Relaxed structures: InAlP2

In InAlP2, one Al atom in 8 (site 4 of 4) was replaced by Sn or Pb. All runs used one cell of 32 atoms, in which the atoms and the lattice relaxed.

InAlP2 (P1), relaxed in PBE (VASP):
32
Lattice="0.0001 -8.0921 -0.0003 8.8297 -2.0231 -0.0011 0.4634 2.0234 10.4996" pbc="T T T"
In 8.752 -6.069 0.045
In 8.752 -2.022 0.045
P 4.229 -6.069 1.102
P 4.229 -2.023 1.102
Al 5.509 -8.092 1.332
Al 5.509 -4.046 1.332
P 1.098 -4.046 2.36
P 1.098 0 2.36
Al 2.405 -6.069 2.651
Al 2.405 -2.023 2.651
P 6.387 -8.092 3.535
P 6.387 -4.046 3.535
In 7.882 -6.068 3.927
In 7.882 -2.022 3.927
P 3.376 -6.069 4.855
P 3.376 -2.023 4.855
Al 4.675 -8.092 5.2
Al 4.675 -4.046 5.2
P 8.733 -6.07 6.322
P 8.732 -2.024 6.322
In 1.421 -6.069 6.526
In 1.421 -2.023 6.526
P 5.664 -4.046 7.412
P 5.664 0.001 7.412
Al 6.923 -6.068 7.855
Al 6.923 -2.022 7.855
P 2.321 -6.07 8.888
P 2.321 -2.024 8.888
In 3.802 -4.047 9.2
In 3.802 -0.001 9.2
P 7.676 -6.068 10.151
P 7.676 -2.022 10.151

Sn substituting for Al (site 4 of 4) in InAlP2 (P1), 1 in 8, relaxed in PBE (VASP):
32
Lattice="0.0016 -8.1954 -0.0025 8.8532 -2.0506 -0.0242 0.4376 2.052 10.5444" pbc="T T T"
In 8.807 -6.12 0.01
In 8.826 -2.082 0.02
P 4.139 -5.949 1.084
P 4.132 -2.245 1.082
Sn 5.418 -8.198 1.279
Al 5.568 -4.093 1.346
P 1.05 -4.099 2.385
P 1.128 0 2.373
Al 2.37 -6.111 2.69
Al 2.367 -2.085 2.688
P 6.428 -8.211 3.638
P 6.401 -4.08 3.561
In 7.875 -6.127 3.934
In 7.932 -2.066 3.932
P 3.387 -6.142 4.875
P 3.373 -2.054 4.874
Al 4.671 -4.092 5.217
Al 4.648 -0.006 5.236
P 8.753 -6.156 6.32
P 8.756 -2.04 6.341
In 1.386 -2.049 6.527
In 1.42 -6.143 6.559
P 5.677 -4.094 7.431
P 5.678 -0.004 7.432
Al 6.929 -6.147 7.831
Al 6.931 -2.049 7.867
P 2.349 -6.146 8.924
P 2.293 -2.042 8.883
In 3.778 -4.064 9.189
In 3.785 -0.025 9.184
P 7.794 -6.153 10.093
P 7.687 -2.042 10.176

Pb substituting for Al (site 4 of 4) in InAlP2 (P1), 1 in 8, relaxed in PBE (VASP):
32
Lattice="-0.0048 -8.1825 0.0004 8.9018 -2.0404 -0.0234 0.4419 2.0454 10.596" pbc="T T T"
In 8.885 -6.094 -0.006
In 8.897 -2.072 0.001
P 4.079 -5.882 1.078
P 4.069 -2.304 1.081
Pb 5.465 -8.191 1.276
Al 5.575 -4.087 1.352
P 1.015 -4.088 2.407
P 1.106 0.001 2.392
Al 2.356 -6.093 2.71
Al 2.353 -2.086 2.712
P 6.419 -4.069 3.576
P 6.472 -8.191 3.757
In 7.901 -6.113 3.963
In 7.964 -2.059 3.98
P 3.39 -6.132 4.903
P 3.385 -2.042 4.9
Al 4.692 -4.08 5.247
Al 4.683 -0.002 5.299
P 8.817 -6.135 6.327
P 8.809 -2.04 6.385
In 1.424 -6.138 6.598
In 1.402 -2.049 6.559
P 5.71 -4.086 7.469
P 5.727 0.004 7.492
Al 7.008 -6.129 7.85
Al 6.98 -2.045 7.918
P 2.317 -2.03 8.9
P 2.378 -6.155 8.959
In 3.79 -4.057 9.226
In 3.826 -0.04 9.227
P 7.936 -6.13 10.055
P 7.728 -2.036 10.242
